Monoclinic BaCaSn3O8 from first principles

This crystal was derived from Ca2Sn3O8 (C2/m) by replacing 50% of the Ca by Sr in an ordered pattern, then replacing Sr by Ba.

r2SCAN: meta-GGA DFT (our DFT code), gave the structure
HSE06: hybrid DFT (VASP), at the r2SCAN geometry
PBEsol: plane-wave DFT (our DFT code), relaxed for itself
MACE-MPA-0+D3(BJ): machine-learned potential, relaxed for itself

Computing times, on virtual CPUs of a shared AMD EPYC server
Method | k-points | One run
r2SCAN (our DFT code) | 5×5×5 | 2 min on 1 CPU
PBEsol (our DFT code) | 5×5×5 | 78 s on 1 CPU
r2SCAN+rVV10 (our DFT code) | 5×5×5 | 62 s on 1 CPU
MGGAC (VASP) | 5×5×5 | not given
B3LYP (our DFT code) | 3×3×3 | 85 s on 1 CPU
HSE06 (VASP) | 3×3×3 | not given
MACE-MPA-0+D3(BJ) | n/a | under 1 s on 1 CPU
One run is the wall time to compute the 13-atom cell from scratch, at fixed geometry with those k-points, plus any analysis of its bands, orbitals and charges, which differs between methods.

data_BaCaSn3O8
_symmetry_space_group_name_H-M 'Cm'
_symmetry_Int_Tables_number 8
_cell_length_a 11.861
_cell_length_b 6.459
_cell_length_c 5.424
_cell_angle_alpha 90
_cell_angle_beta 109.97
_cell_angle_gamma 90
loop_
_atom_site_label
_atom_site_fract_x
_atom_site_fract_y
_atom_site_fract_z
O1 0.0968 0 0.4048
O2 0.9043 0 0.5951
O3 0.3945 0 0.5153
O4 0.6083 0 0.4431
O5 0.0971 0.2313 0.8968
O6 0.3954 0.2952 0.1203
Ba1 0.2867 0 0.8455
Ca1 0.7207 0 0.1645
Sn1 0.9985 0 0.9989
Sn2 0.0027 0.2603 0.4992

Ba has 6 O at 2.49 to 2.79 Å; Ca has 6 O at 2.33 to 2.59 Å; Sn has 6 O at 2.03 to 2.21 Å.

Property | r2SCAN | HSE06 | PBEsol | MACE-MPA-0+D3(BJ)
Band gap (eV) | 2.78 | 3.83 | 2.15 | n/a
Formation energy (eV/atom) | −2.283 | n/a | −2.156 | −2.332
Volume per atom (Å³) | 15.02 | n/a | 14.94 | 15.25
Mean static permittivity | 9.7 | n/a | 10.4 | n/a
Bulk modulus (GPa) | n/a | n/a | 104 | 104
Harmonic-mean electron mass (m_e) | 0.370 | n/a | 0.358 | n/a

In r2SCAN the gap is indirect; the valence edge is mainly O p.

At 0 K, r2SCAN finds no imaginary vibration at the zone centre.